Relaxed structures: Ge5SSe2Te2

Films of Ge5SSe2Te2 with (010) faces were cut to different thicknesses. Each has the bulk's composition, and bare surfaces. Indices refer to the conventional cell of the ordered crystal (Cm). On the hexagonal axes of the simpler crystal in which S and Se aren't told apart, (010) is of the type {11-20}. The in-plane lattice was held at the bulk's, and all atoms relaxed.

The (010) surface of Ge5SSe2Te2 (Cm), 4.0 Å film, relaxed in PBEsol (GPAW):
20
Lattice="16.3189 -0.0003 0 -0.9173 7.0471 0 0 0 14.9971" pbc="T T F"
Te 1.425 0.468 6.423
Te 4.151 5.962 6.446
Ge 9.379 5.038 6.494
Ge 13.074 0.233 6.619
Ge 6.545 2.609 6.597
Ge 15.933 2.64 6.657
Se 10.931 2.906 6.675
Ge 2.915 3.452 6.685
Se 13.819 5.19 6.68
S 8.12 0.726 7.024
S 7.661 4.25 7.973
Se 14.277 1.666 8.317
Ge 15.475 6.164 8.34
Se 10.472 6.429 8.322
Ge 2.456 6.975 8.312
Ge 12.616 3.756 8.379
Ge 6.086 6.132 8.4
Ge 9.838 1.514 8.503
Te 4.61 2.438 8.551
Te 0.966 3.992 8.574

The (010) surface of Ge5SSe2Te2 (Cm), 6.0 Å film, relaxed in PBEsol (GPAW) (doubtful: the cell's symmetry or starting geometry may have kept it from a lower structure):
30
Lattice="16.3189 -0.0003 0 -0.9173 7.0471 0 0 0 16.9943" pbc="T T F"
Te 1.304 1.657 6.463
Te 4.432 4.43 6.479
Ge 2.695 6.315 6.55
Ge 6.787 2.028 6.616
Se 10.967 3.135 6.595
Se 13.738 5.958 6.635
Ge 12.983 0.56 6.73
Ge 15.81 3.463 6.684
Ge 9.21 4.687 6.703
S 8.224 0.329 6.75
Ge 16.126 0.196 8.497
Te 4.912 0.89 8.497
Ge 9.617 1.528 8.497
Se 14.23 2.244 8.497
Ge 2.86 3.014 8.497
S 7.776 3.491 8.497
Ge 12.373 4.39 8.497
Te 0.923 5.161 8.497
Ge 5.962 5.853 8.497
Se 10.419 6.346 8.497
S 8.224 0.329 10.244
Ge 12.983 0.56 10.264
Ge 15.81 3.463 10.311
Ge 9.21 4.687 10.292
Ge 6.787 2.028 10.378
Se 10.967 3.135 10.4
Se 13.738 5.958 10.359
Ge 2.695 6.315 10.444
Te 1.304 1.657 10.532
Te 4.432 4.43 10.516

The (010) surface of Ge5SSe2Te2 (Cm), 8.0 Å film, relaxed in PBEsol (GPAW):
40
Lattice="16.3189 -0.0003 0 -0.9173 7.0471 0 0 0 18.9914" pbc="T T F"
Te 1.307 1.546 6.258
Te 4.499 4.438 6.253
Se 10.948 3.001 6.614
Se 13.76 5.801 6.555
S 8.234 0.286 6.739
Ge 13.003 0.688 6.721
Ge 15.745 3.532 6.718
Ge 9.209 4.853 6.748
Ge 2.569 6.384 6.693
Ge 6.658 2.141 6.768
Ge 2.976 2.91 8.023
Ge 16.206 0.063 8.16
Ge 6.066 5.72 8.165
Ge 9.656 1.465 8.327
Ge 12.467 4.26 8.263
Se 14.271 2.278 8.415
S 7.759 3.684 8.361
Se 10.515 6.511 8.368
Te 4.894 0.846 8.529
Te 0.925 5.085 8.508
Te 1.383 1.562 10.483
Te 4.435 4.369 10.462
S 8.218 0.16 10.631
Se 10.974 2.987 10.623
Se 13.813 5.802 10.576
Ge 12.926 0.736 10.728
Ge 9.197 4.989 10.664
Ge 6.525 2.197 10.827
Ge 15.748 3.587 10.831
Ge 2.517 6.434 10.969
Ge 9.668 1.33 12.243
Ge 6.199 5.664 12.223
Ge 16.204 0.008 12.273
Ge 3.028 2.861 12.298
S 7.775 3.809 12.253
Ge 12.544 4.211 12.271
Se 14.219 2.277 12.436
Se 10.49 6.525 12.377
Te 4.957 0.915 12.738
Te 0.848 5.069 12.734
